Relaxed structures: VW2CN2

Hydrostatic pressure was applied to VW2CN2. The atoms and the lattice relaxed at each pressure.

VW2CN2 (C2), relaxed in PBEsol:
{"group": "C2", "cell": {"a": 6.216, "b": 4.903, "c": 3.95, "beta": 107.03}, "sites": [["C", "2a", 0, 0.0031, 0], ["N", "4c", 0.1679, 0.4985, 0.3341], ["V", "2b", 0, 0.1668, 0.5], ["W", "4c", 0.1683, 0.6666, 0.8314]]}

VW2CN2 (C2), relaxed in r2SCAN+D3(BJ)-ATM:
{"group": "C2", "cell": {"a": 6.23, "b": 4.919, "c": 3.96, "beta": 106.99}, "sites": [["C", "2a", 0, 0.0027, 0], ["N", "4c", 0.1676, 0.4987, 0.3338], ["V", "2b", 0, 0.1663, 0.5], ["W", "4c", 0.1686, 0.6668, 0.8316]]}

VW2CN2 (C2), relaxed in HSE06:
{"group": "C2", "cell": {"a": 6.204, "b": 4.902, "c": 3.945, "beta": 106.85}, "sites": [["C", "2a", 0, 0.0029, 0], ["N", "4c", 0.1677, 0.4989, 0.3337], ["V", "2b", 0, 0.1661, 0.5], ["W", "4c", 0.1687, 0.6666, 0.8312]]}

VW2CN2 (C2), at 5 GPa, relaxed in r2SCAN:
{"group": "C2", "cell": {"a": 6.218, "b": 4.905, "c": 3.951, "beta": 107.04}, "sites": [["C", "2a", 0, 0.0029, 0], ["N", "4c", 0.1677, 0.4987, 0.3339], ["V", "2b", 0, 0.1663, 0.5], ["W", "4c", 0.1685, 0.6668, 0.8316]]}

VW2CN2 (C2), at 5 GPa, relaxed in PBEsol:
{"group": "C2", "cell": {"a": 6.193, "b": 4.881, "c": 3.935, "beta": 107.09}, "sites": [["C", "2a", 0, 0.0033, 0], ["N", "4c", 0.168, 0.4984, 0.3344], ["V", "2b", 0, 0.1668, 0.5], ["W", "4c", 0.1682, 0.6666, 0.8313]]}

VW2CN2 (C2), at 5 GPa, relaxed in HSE06:
{"group": "C2", "cell": {"a": 6.183, "b": 4.881, "c": 3.93, "beta": 106.91}, "sites": [["C", "2a", 0, 0.0031, 0], ["N", "4c", 0.1678, 0.4988, 0.3339], ["V", "2b", 0, 0.1662, 0.5], ["W", "4c", 0.1686, 0.6666, 0.8312]]}

VW2CN2 (C2), at 10 GPa, relaxed in r2SCAN:
{"group": "C2", "cell": {"a": 6.196, "b": 4.883, "c": 3.936, "beta": 107.1}, "sites": [["C", "2a", 0, 0.003, 0], ["N", "4c", 0.1678, 0.4986, 0.3341], ["V", "2b", 0, 0.1664, 0.5], ["W", "4c", 0.1685, 0.6667, 0.8316]]}

VW2CN2 (C2), at 10 GPa, relaxed in PBEsol:
{"group": "C2", "cell": {"a": 6.172, "b": 4.86, "c": 3.92, "beta": 107.15}, "sites": [["C", "2a", 0, 0.0035, 0], ["N", "4c", 0.1682, 0.4983, 0.3345], ["V", "2b", 0, 0.1669, 0.5], ["W", "4c", 0.1681, 0.6665, 0.8313]]}

VW2CN2 (C2), at 10 GPa, relaxed in HSE06:
{"group": "C2", "cell": {"a": 6.162, "b": 4.861, "c": 3.916, "beta": 106.96}, "sites": [["C", "2a", 0, 0.0032, 0], ["N", "4c", 0.1679, 0.4987, 0.334], ["V", "2b", 0, 0.1663, 0.5], ["W", "4c", 0.1685, 0.6666, 0.8312]]}

VW2CN2 (C2), at 15 GPa, relaxed in r2SCAN:
{"group": "C2", "cell": {"a": 6.175, "b": 4.863, "c": 3.922, "beta": 107.15}, "sites": [["C", "2a", 0, 0.0032, 0], ["N", "4c", 0.1679, 0.4985, 0.3343], ["V", "2b", 0, 0.1665, 0.5], ["W", "4c", 0.1684, 0.6667, 0.8316]]}

VW2CN2 (C2), at 15 GPa, relaxed in PBEsol:
{"group": "C2", "cell": {"a": 6.151, "b": 4.84, "c": 3.906, "beta": 107.21}, "sites": [["C", "2a", 0, 0.0036, 0], ["N", "4c", 0.1683, 0.4982, 0.3347], ["V", "2b", 0, 0.1669, 0.5], ["W", "4c", 0.1681, 0.6665, 0.8313]]}

VW2CN2 (C2), at 15 GPa, relaxed in r2SCAN+D3(BJ)-ATM:
{"group": "C2", "cell": {"a": 6.165, "b": 4.855, "c": 3.916, "beta": 107.16}, "sites": [["C", "2a", 0, 0.0033, 0], ["N", "4c", 0.168, 0.4985, 0.3344], ["V", "2b", 0, 0.1665, 0.5], ["W", "4c", 0.1683, 0.6667, 0.8316]]}

VW2CN2 (C2), at 15 GPa, relaxed in HSE06:
{"group": "C2", "cell": {"a": 6.142, "b": 4.841, "c": 3.902, "beta": 107.01}, "sites": [["C", "2a", 0, 0.0034, 0], ["N", "4c", 0.168, 0.4986, 0.3342], ["V", "2b", 0, 0.1664, 0.5], ["W", "4c", 0.1684, 0.6665, 0.8312]]}
